Crystal record: NbMo5RhAl (Pmm2)

NbMo5RhAl was modelled from NbMo5AgAl (Pmm2; itself made from Mo3Al by substitution) by replacing Ag by Rh.

How was it computed?
The geometry is from r2SCAN (our DFT code, 500 eV cutoff) under symmetry constraints. Single-point runs followed with the hybrid HSE06 (our DFT code). Values from PBEsol (our DFT code) follow a separate relaxation.

Computing times, on virtual CPUs of a shared AMD EPYC server
Method | k-points | One run
r2SCAN (our DFT code) | 8×8×8 | 2.5 min on 1 CPU
PBEsol (our DFT code) | 8×8×8 | 1.8 min on 1 CPU
OFR2 (VASP) | 8×8×8 | not given
r2SCAN+SOC (our DFT code) | 8×8×8 | 2.6 min on 2 CPUs
HSE06 (our DFT code) | 7×7×7 | 88 s on 6 CPUs
One run is the wall time to compute the 8-atom cell from scratch, at fixed geometry with those k-points, plus any analysis of its bands, orbitals and charges, which differs between methods.

HSE06 tends to make a metal's bands too wide and its moments too large, so a GGA is often nearer to measurement. The density of states is a broadened average over interpolated bands, and can be 20% or more from the value at the Fermi level itself.

Where are the atoms?
The crystal is orthorhombic (Pmm2). Its primitive cell in JSON:
{"lattice_angstrom": [[4.9725, 0.0, 0.0], [0.0, 4.995, 0.0], [0.0, 0.0, 4.9869]], "species": ["Al", "Nb", "Mo", "Mo", "Mo", "Mo", "Mo", "Rh"], "fractional": [[0.0, 0.0, 0.0029], [0.0, 0.5, 0.7465], [0.0, 0.5, 0.2441], [0.5, 0.2481, 0.0041], [0.5, 0.7519, 0.0041], [0.7513, 0.0, 0.4999], [0.2487, 0.0, 0.4999], [0.5, 0.5, 0.4984]]}

What is known of its stability?
At 0 K, r2SCAN finds an imaginary vibration in a supercell of 64 atoms, which may only come from too few k-points, though PBEsol finds no imaginary vibration in a supercell of 64 atoms.

What does the calculation predict?
Property | r2SCAN | HSE06 | PBEsol
Formation energy (eV/atom) | −0.142 | n/a | −0.141
Volume per atom (Å³) | 15.48 | n/a | 15.21
Bulk modulus (GPa) | n/a | n/a | 248
Density of states at E_F (states/eV per atom) | 1.10 | 0.91 | 1.10
Shear modulus (GPa) | n/a | n/a | 105

It has no band gap in r2SCAN. It has none in HSE06 either.